Trigonal SiSbH from first principles

This crystal was built from SiPH (P3m1) by replacing P by Sb.

VASP relaxed the cell in r2SCAN+D3(BJ), with PBE PAW potentials (H, Si, Sb), a 520 eV cutoff, Gaussian smearing of 0.02 eV. That geometry also served for the hybrid HSE06+D3(BJ) (VASP).

Computing times, on virtual CPUs of a shared Intel Xeon server
Method | k-points | One run
r2SCAN+D3(BJ) (VASP) | 10×10×6 | not given
r2SCAN+rVV10 (VASP) | 10×10×6 | not given
TASK (GPAW) | 10×10×6 | 59 s on 2 CPUs
DD-PBE0 (VASP) | 6×6×4 | not given
HSE06+D3(BJ) (VASP) | 6×6×4 | not given
RPA@r2SCAN (VASP) | n/a | not given
One run is the wall time to compute the 3-atom cell from scratch, at fixed geometry with those k-points, plus any analysis of its bands, orbitals and charges, which differs between methods. One run of DD-PBE0 (VASP) leaves out the run for its permittivity. The RPA's time for a cell covers about twenty starts of its program, on the primitive cell and several k-meshes, which count as one run.

Spin-orbit coupling is left out of the gap, though the crystal holds Sb. A mobility here is the drift mobility that phonons alone allow, with no impurities, defects or alloy disorder; a Hall mobility can be 0.6 to 2 times that. It is from the Boltzmann equation at the r2SCAN+D3(BJ) geometry, with bands fitted to a separate HSE06 run and spin–orbit coupling added. The phonons and couplings are PBEsol's, as the program for them takes no meta-GGA. The phonons are adjusted to match the speeds of sound and zone-centre vibrations of r2SCAN+D3(BJ) (VASP), and PBEsol's permittivity is lowered by a rule tuned to measured ones. In tests with r2SCAN the mobility was 0.7 to 1.2 times the highest measured one for the purest crystals (Si, Ge, GaAs and InP). Across 33 crystals this ratio was typically 1.3, as it was with PBEsol, and between 0.8 and 5 in four cases out of five. A change of under about 10% can be numerical.

The crystal is trigonal (P3m1). Its primitive cell in extended XYZ format, in Å:
3
Lattice="3.985 0 0 -1.9925 3.4511 0 0 0 5.0463" pbc="T T T"
H 0 0 3.504
Si 0 0 4.991
Sb 0 2.301 1.123

Property | r2SCAN+D3(BJ) | HSE06+D3(BJ)
Band gap (eV) | 1.66 | 2.01
Formation energy (eV/atom) | 0.159 | n/a
Volume per atom (Å³) | 23.13 | n/a
Electron mobility at 300 K (mean over directions), in cm²/(V s) | 403 | n/a

In r2SCAN+D3(BJ) the gap is indirect; the valence edge is mainly Sb p and Si p. PBEsol+D3(BJ) in the program GPAW disagrees on the volume per atom, giving 20.61 Å³. Local-orbital PBEsol+D3(BJ) in the program SIESTA disagrees on the band gap, giving 0.96 eV.

At 0 K, r2SCAN+D3(BJ) finds no imaginary vibration at the zone centre. In r2SCAN+D3(BJ) it is unstable against its elements. The RPA's numerical error is about 5 meV per atom in a crystal with a clear gap and 15 in one without, or at times three times that, so it doesn't resolve smaller differences. In RPA@r2SCAN (VASP), at the r2SCAN+D3(BJ) geometry, this crystal's formation energy from the elements is 0.164 eV/atom.